BaGeAs (P-6m2)

The starting structure is a calculated one from the Alexandria database (agm001258749).

Method
The geometry is from r2SCAN (our DFT code, 500 eV cutoff) under symmetry constraints. Single-point runs followed with the hybrid HSE06 (our DFT code). Values from PBEsol (GPAW) and the machine-learned potential MACE-MPA-0 follow a separate relaxation.

Computing times, on virtual CPUs of a shared AMD EPYC server
Method | k-points | One run
r2SCAN (our DFT code) | 10×10×9 | 40 s on 1 CPU
r2SCAN (GPAW) | 10×10×9 | not given
PBEsol (GPAW) | 10×10×9 | not given
r2SCAN+SOC (our DFT code) | 10×10×9 | 61 s on 1 CPU
r2SCAN-L (VASP) | 10×10×9 | not given
HSE06 (our DFT code) | 10×10×9 | 61 s on 6 CPUs
MACE-MPA-0 | n/a | under 1 s on 1 CPU
One run is the wall time to compute the 3-atom cell from scratch, at fixed geometry with those k-points, plus any analysis of its bands, orbitals and charges, which differs between methods.

The Fermi velocity is from interpolated bands, which at times puts it 10 to 20% too low. HSE06 tends to make a metal's bands too wide and its moments too large, so a GGA is often nearer to measurement. The density of states is a broadened average over interpolated bands, and can be 20% or more from the value at the Fermi level itself.

Properties
Property | Method and value
Formation energy (eV/atom) | r2SCAN gives −0.740, PBEsol gives −0.668, MACE-MPA-0 gives −0.650
Volume per atom (Å³) | r2SCAN gives 29.18, PBEsol gives 28.21, MACE-MPA-0 gives 28.86
Bulk modulus (GPa) | PBEsol gives 45, MACE-MPA-0 gives 44
Density of states at E_F (states/eV per atom) | r2SCAN gives 0.41, HSE06 gives 0.37, PBEsol gives 0.45
Highest phonon at Γ (cm⁻¹) | PBEsol gives 177, MACE-MPA-0 gives 136
Mean Fermi velocity (10⁵ m/s) | r2SCAN gives 7.1, HSE06 gives 8.0, PBEsol gives 6.5

It has no band gap in r2SCAN, and the states at the Fermi level are mainly Ge p and As p. It has none in HSE06 either.

Stability
At 0 K, PBEsol finds no imaginary vibration at the zone centre.

Structure
The crystal is hexagonal (P-6m2). Its primitive cell in extended XYZ format, in Å:
3
Lattice="4.616 0 0 -2.308 3.9976 0 0 0 4.7439" pbc="T T T"
Ge 0 2.665 2.372
As 2.308 1.333 2.372
Ba 0 0 0